Tetragonal Ba3CaSr2Fe2O12 from first principles

This crystal was built from Ba2SrFeO6 (I4/m) by replacing 25% of the Ba by Ca in an ordered pattern.

VASP relaxed the cell in PBEsol, with PBE PAW potentials (O, Ca_sv, Fe, Sr_sv, Ba_sv_GW), a 520 eV cutoff, Gaussian smearing of 0.1 eV. A copy was also relaxed with the machine-learned potential PET-OMat-S.

Computing times, on virtual CPUs of a shared AMD EPYC server
Method | k-points | One run
PBEsol (VASP) | 6×6×4 | not given
r2SCAN (VASP) | 6×6×4 | not given
MS-PBEl (VASP) | 6×6×4 | not given
HSE06 (VASP) | 3×3×2 | not given
PET-OMat-S | n/a | under 1 s on 1 CPU
PBEsol+DMFT (w2dynamics) | 6×6×4 | 18 min on 8 CPUs
One run is the wall time to compute the 20-atom cell from scratch, at fixed geometry with those k-points, plus any analysis of its bands, orbitals and charges, which differs between methods. DMFT's k-points and times are for primitive cells, which can have fewer atoms, and one run covers its bands and all the iterations of its loop.

A machine-learned potential finds that this structure, once disturbed, distorts and gains at least 11 meV per atom. In a related crystal, the spin moment per atom still moved on a denser k-mesh. PBEsol often misses the gap of magnetic compounds like this one. The spins were started parallel, and another order may lie lower.

The crystal is tetragonal (P-4). Its primitive cell in extended XYZ format, in Å:
20
Lattice="0 5.8173 0 5.8173 0 0 0 0 -8.4014" pbc="T T T"
O 0 0 -6.077
O 2.909 2.909 -1.815
O 0 0 -2.386
O 2.909 2.909 -6.525
O 1.298 2.002 -8.233
O 4.25 4.869 -4.185
O 1.567 0.948 -4.185
O 4.519 3.815 -8.233
O 3.857 1.341 -0.016
O 0.906 4.207 -4.369
O 4.911 1.611 -4.369
O 1.96 4.476 -0.016
Fe 0 0 -4.24
Fe 2.909 2.909 -8.362
Sr 0 0 -0.004
Sr 2.909 2.909 -4.196
Ca 0 2.909 -6.301
Ba 2.909 0 -2.1
Ba 2.909 0 -6.301
Ba 0 2.909 -2.1

At 0 K, PET-OMat-S finds it unstable, with imaginary vibration at the zone centre (down to 104i cm⁻¹).

Property | Method and value
Formation energy (eV/atom) | PBEsol gives −2.140
Spin moment per atom (μB) | PBEsol gives 0.40
Volume per atom (Å³) | PBEsol gives 14.22, PET-OMat-S gives 15.06

It has no band gap in PBEsol, and the states at the Fermi level are mainly O p. Dynamical mean-field theory (PBEsol+DMFT in w2dynamics; U = 7.2 eV and J = 0.82 eV on Fe d; a static U of 8 eV on O p) describes the paramagnet at 600 K. Such results depend on U and J, and some true Mott insulators stay metals. The paramagnet is a metal whose carriers scatter off the localised d electrons of Fe, so no mass enhancement is given. It has unscreened d moments of up to 2.6 μB.